Relaxed structures: In2AlN3

Biaxial strain was applied to In2AlN3 in the (0001) plane. Positive strain is tensile. Indices refer to the conventional cell of the ordered crystal (P3m1). The atoms and the rest of the lattice relaxed, so that the only stress is the imposed one.

In2AlN3 (P3m1), relaxed in r2SCAN (VASP):
{"group": "P3m1", "cell": {"a": 3.381, "c": 8.388}, "sites": [["Al", "1a", 0, 0, 0.3371], ["In", "1b", "1/3", "2/3", 0.012], ["In", "1c", "2/3", "1/3", 0.6571], ["N", "1a", 0, 0, 0.5585], ["N", "1b", "1/3", "2/3", 0.2729], ["N", "1c", "2/3", "1/3", 0.9125]]}

In2AlN3 (P3m1), -1% biaxial strain in the (0001) plane, relaxed in r2SCAN (VASP):
{"group": "P3m1", "cell": {"a": 3.347, "c": 8.434}, "sites": [["Al", "1a", 0, 0, 0.3373], ["In", "1b", "1/3", "2/3", 0.0133], ["In", "1c", "2/3", "1/3", 0.6582], ["N", "1a", 0, 0, 0.5572], ["N", "1b", "1/3", "2/3", 0.2724], ["N", "1c", "2/3", "1/3", 0.9116]]}

In2AlN3 (P3m1), -1% biaxial strain in the (0001) plane, relaxed in PBEsol (VASP):
{"group": "P3m1", "cell": {"a": 3.343, "c": 8.414}, "sites": [["Al", "1a", 0, 0, 0.3366], ["In", "1b", "1/3", "2/3", 0.0132], ["In", "1c", "2/3", "1/3", 0.6584], ["N", "1a", 0, 0, 0.5579], ["N", "1b", "1/3", "2/3", 0.2721], ["N", "1c", "2/3", "1/3", 0.9117]]}

In2AlN3 (P3m1), -2% biaxial strain in the (0001) plane, relaxed in r2SCAN (VASP):
{"group": "P3m1", "cell": {"a": 3.313, "c": 8.48}, "sites": [["Al", "1a", 0, 0, 0.3376], ["In", "1b", "1/3", "2/3", 0.0147], ["In", "1c", "2/3", "1/3", 0.6593], ["N", "1a", 0, 0, 0.556], ["N", "1b", "1/3", "2/3", 0.2719], ["N", "1c", "2/3", "1/3", 0.9106]]}

In2AlN3 (P3m1), -2% biaxial strain in the (0001) plane, relaxed in PBEsol (VASP):
{"group": "P3m1", "cell": {"a": 3.309, "c": 8.462}, "sites": [["Al", "1a", 0, 0, 0.3369], ["In", "1b", "1/3", "2/3", 0.0146], ["In", "1c", "2/3", "1/3", 0.6596], ["N", "1a", 0, 0, 0.5566], ["N", "1b", "1/3", "2/3", 0.2715], ["N", "1c", "2/3", "1/3", 0.9108]]}

In2AlN3 (P3m1), -3% biaxial strain in the (0001) plane, relaxed in r2SCAN (VASP):
{"group": "P3m1", "cell": {"a": 3.279, "c": 8.527}, "sites": [["Al", "1a", 0, 0, 0.3379], ["In", "1b", "1/3", "2/3", 0.016], ["In", "1c", "2/3", "1/3", 0.6604], ["N", "1a", 0, 0, 0.5547], ["N", "1b", "1/3", "2/3", 0.2713], ["N", "1c", "2/3", "1/3", 0.9097]]}

In2AlN3 (P3m1), -3% biaxial strain in the (0001) plane, relaxed in PBEsol (VASP):
{"group": "P3m1", "cell": {"a": 3.275, "c": 8.511}, "sites": [["Al", "1a", 0, 0, 0.3373], ["In", "1b", "1/3", "2/3", 0.016], ["In", "1c", "2/3", "1/3", 0.6608], ["N", "1a", 0, 0, 0.5553], ["N", "1b", "1/3", "2/3", 0.2708], ["N", "1c", "2/3", "1/3", 0.9098]]}

In2AlN3 (P3m1), -3% biaxial strain in the (0001) plane, other dimensions held, relaxed in r2SCAN (VASP):
{"group": "P3m1", "cell": {"a": 3.279, "c": 8.388}, "sites": [["Al", "1a", 0, 0, 0.3371], ["In", "1b", "1/3", "2/3", 0.0154], ["In", "1c", "2/3", "1/3", 0.6595], ["N", "1a", 0, 0, 0.5555], ["N", "1b", "1/3", "2/3", 0.2721], ["N", "1c", "2/3", "1/3", 0.9105]]}

In2AlN3 (P3m1), -3% biaxial strain in the (0001) plane, other dimensions held, relaxed in PBEsol (VASP):
{"group": "P3m1", "cell": {"a": 3.275, "c": 8.366}, "sites": [["Al", "1a", 0, 0, 0.3364], ["In", "1b", "1/3", "2/3", 0.0153], ["In", "1c", "2/3", "1/3", 0.6598], ["N", "1a", 0, 0, 0.5561], ["N", "1b", "1/3", "2/3", 0.2718], ["N", "1c", "2/3", "1/3", 0.9106]]}
